Relaxed structures: In2GaAlAs4

One point defect at a time was put into In2GaAlAs4: Al-on-Ga antisite; Al-on-As antisite (next to 2 Al and 2 Ga); In-on-As antisite (next to 2 Al and 2 Ga). The perfect cell has 32 atoms. Its lattice was held, and the atoms relaxed.

In2GaAlAs4 (Pmm2), relaxed in PBEsol (VASP):
{"group": "Pmm2", "cell": {"a": 4.153, "b": 4.158, "c": 11.768}, "sites": [["Al", "1a", 0, 0, 0.0085], ["As", "1b", 0, 0.5, 0.3564], ["As", "1b", 0, 0.5, 0.8944], ["As", "1c", 0.5, 0, 0.1245], ["As", "1c", 0.5, 0, 0.6252], ["Ga", "1d", 0.5, 0.5, 0.241], ["In", "1a", 0, 0, 0.4911], ["In", "1d", 0.5, 0.5, 0.7589]]}

A neutral Al-on-Ga antisite in In2GaAlAs4 (Pmm2), 32-atom cell, relaxed in PBEsol (VASP):
{"group": "Fmm2", "cell": {"a": 8.316, "b": 16.611, "c": 23.536}, "sites": [["Al", "4a", 0, 0, 0.0043], ["Al", "16e", 0.2498, 0.1249, 0.6207], ["As", "8b", 0.25, 0.25, 0.0628], ["As", "8b", 0.25, 0.25, 0.3124], ["As", "8c", 0, 0.1249, 0.1778], ["As", "8c", 0, 0.1249, 0.4468], ["As", "8c", 0, 0.1251, 0.6779], ["As", "8c", 0, 0.1253, 0.947], ["As", "8d", 0.2498, 0, 0.8125], ["As", "8d", 0.2499, 0, 0.5626], ["Ga", "4a", 0, 0, 0.5045], ["Ga", "8c", 0, 0.2497, 0.5045], ["In", "4a", 0, 0, 0.2457], ["In", "4a", 0, 0, 0.7455], ["In", "8c", 0, 0.2499, 0.2455], ["In", "16e", 0.2498, 0.1251, 0.8795]]}

A neutral Al-on-As antisite (next to 2 Al and 2 Ga) in In2GaAlAs4 (Pmm2), 32-atom cell, spin-polarized, relaxed in PBEsol (VASP):
{"group": "Fmm2", "cell": {"a": 8.316, "b": 16.611, "c": 23.536}, "sites": [["Al", "4a", 0, 0, 0.3147], ["Al", "8c", 0, 0.1243, 0.8723], ["Al", "8c", 0, 0.1328, 0.3685], ["As", "4a", 0, 0, 0.061], ["As", "4a", 0, 0, 0.5628], ["As", "4a", 0, 0, 0.8148], ["As", "8c", 0, 0.2442, 0.8114], ["As", "8c", 0, 0.249, 0.0629], ["As", "16e", 0.2477, 0.1263, 0.4279], ["As", "16e", 0.2494, 0.124, 0.6971], ["Ga", "8b", 0.25, 0.25, 0.2537], ["Ga", "8d", 0.2428, 0, 0.7555], ["In", "8b", 0.25, 0.25, 0.4964], ["In", "8c", 0, 0.1236, 0.1294], ["In", "8c", 0, 0.1258, 0.6288], ["In", "8d", 0.2478, 0, 0.4945]]}

A neutral In-on-As antisite (next to 2 Al and 2 Ga) in In2GaAlAs4 (Pmm2), 32-atom cell, relaxed in PBEsol (VASP):
{"group": "Fmm2", "cell": {"a": 8.316, "b": 16.611, "c": 23.536}, "sites": [["Al", "8c", 0, 0.1246, 0.8727], ["Al", "8c", 0, 0.1378, 0.3699], ["As", "4a", 0, 0, 0.0601], ["As", "4a", 0, 0, 0.563], ["As", "4a", 0, 0, 0.816], ["As", "8c", 0, 0.2424, 0.8106], ["As", "8c", 0, 0.2484, 0.0631], ["As", "16e", 0.248, 0.1269, 0.4283], ["As", "16e", 0.2492, 0.1242, 0.6965], ["Ga", "8b", 0.25, 0.25, 0.2533], ["Ga", "8d", 0.2343, 0, 0.7537], ["In", "4a", 0, 0, 0.3169], ["In", "8b", 0.25, 0.25, 0.4971], ["In", "8c", 0, 0.1226, 0.1291], ["In", "8c", 0, 0.1263, 0.6285], ["In", "8d", 0.2464, 0, 0.4944]]}
